Crystal record: Hf9Ni5Ge8 (Immm)

The starting structure is that of Sc9Ni5Ge8 (Immm), with Sc replaced by Hf.

VASP relaxed the atoms and the lattice in PBE, with PBE PAW potentials (Ni_pv, Ge_d, Hf_pv), a 520 eV cutoff, Gaussian smearing of 0.1 eV and 7×7×7 k-points along the computed cell's own vectors. The spins are collinear and spin–orbit coupling is left out, so no moment has an orbital part. An atom's moment is the part within a sphere round it, so the atoms' moments needn't add up to the cell's.

Computing times, on virtual CPUs of a shared server
Method | k-points | Work | Runs | Total CPU time
PBE (VASP) | 7×7×7 | 1 cell of 22 atoms, relaxed | 6 | 34 h
A total includes any relaxation, mostly from another method's geometry, and further runs for band edges, spin states, other properties or references, whose cells and meshes can differ.

The PBE formation energy is against the pure elements, each relaxed by the same method, and has no fitted corrections. In a test on known compounds, such values lay typically 0.05 eV per atom from measured enthalpies, and over 0.18 in one case of ten. It doesn't show whether the crystal is stable against other compounds.

Property | Method and value
Net spin moment of the 22-atom cell | PBE gives 0.00 μB
Formation energy | PBE gives −0.666 eV/atom
Volume | PBE gives 16.56 Å³ per atom

In PBE the state given has no atom with a moment of 0.1 μB or more, and no gap or one of under 0.1 eV. Its spins started with sizes of 1.5 μB on Ni. The crystal was first relaxed from a start with parallel spins, and two other patterns of signs were then tried at that geometry. Both ended with much the same moments as the first. An order that wasn't tried may lie lower. The relaxation kept the symmetry of the atoms and their starting spins. Any distortions of under 0.02 Å were then averaged out.

The crystal is orthorhombic, Immm (No. 71), with a = 3.815 Å, b = 9.071 Å, c = 21.053 Å. These and the sites are of the conventional cell, and the computed one has 22 atoms.

Element | Site | Position | Spin moment in PBE (μB)
Ni | 8l | 0, 0.2814, 0.1992 | 0.00
Ni | 2b | 1/2, 0, 0 | 0.00
Ge | 8l | 0, 0.3629, 0.3094 | 0.00
Ge | 4g | 0, 0.1823, 0 | 0.00
Ge | 4j | 0, 1/2, 0.1304 | 0.00
Hf | 8l | 0, 0.2015, 0.4167 | 0.00
Hf | 4i | 0, 0, 0.2730 | 0.00
Hf | 4i | 0, 0, 0.1096 | 0.00
Hf | 2d | 0, 1/2, 0 | 0.00